Crystal record: YbZrSi2 (Amm2)

The starting structure is that of YbSi (Cmcm), with 1/2 of the Yb replaced by Zr in one ordered arrangement.

Structure relaxed by PBE in the program VASP. Relaxed separately: the machine-learned potential MACE-MPA-0.

Computing times, on virtual CPUs of a shared server
Method | k-points | One run
PBE (VASP) | 10×10×10 | 2.8 min on 1 CPU
MACE-MPA-0 | n/a | under 1 s on 1 CPU
One run is the wall time to compute the 4-atom cell from scratch, at fixed geometry with those k-points, plus any analysis of its bands, orbitals and charges, which differs between methods.

The density of states is a broadened average over interpolated bands, and can be 20% or more from the value at the Fermi level itself. PBE: The 4f electrons are frozen in the core as in Yb2+, so there are no 4f levels or moments. PBE (VASP): With the Yb_2 pseudopotential, volumes can be far from those in all-electron runs with the same functional: YbO's is 5% smaller and YbF2's over 10% smaller, while YbS's is 4% larger. The Fermi velocity is from interpolated bands, which at times puts it 10 to 20% too low.

The crystal is orthorhombic (Amm2). Its primitive cell in POSCAR format:
YbZrSi2
1.0
3.7421 0 0
0 2.047 5.1944
0 -2.047 5.1944
Si Zr Yb
2 1 1
Direct
0.5 0.5707 0.5707
0 0.4185 0.4185
0.5 0.8651 0.8651
0 0.1458 0.1458

Property | PBE | MACE-MPA-0
Formation energy (eV/atom) | −0.607 | −0.637
Volume per atom (Å³) | 19.90 | 19.60
Bulk modulus (GPa) | 91 | 91
Density of states at E_F (states/eV per atom) | 0.51 | n/a
Shear modulus (GPa) | 62 | 60
Debye temperature from elasticity (K) | 371 | 365
Highest phonon at Γ (cm⁻¹) | 376 | 353
Mean Fermi velocity (10⁵ m/s) | 3.9 | n/a

It has no band gap in PBE, and the states at the Fermi level are mainly Zr d and Yb d. In ABINIT, PBE gives a formation energy of −0.689 eV/atom, a density of states at E_F of 1.14 states/eV per atom and a mean Fermi velocity of 1.9 × 10⁵ m/s.

At 0 K, PBE finds no imaginary vibration at the zone centre.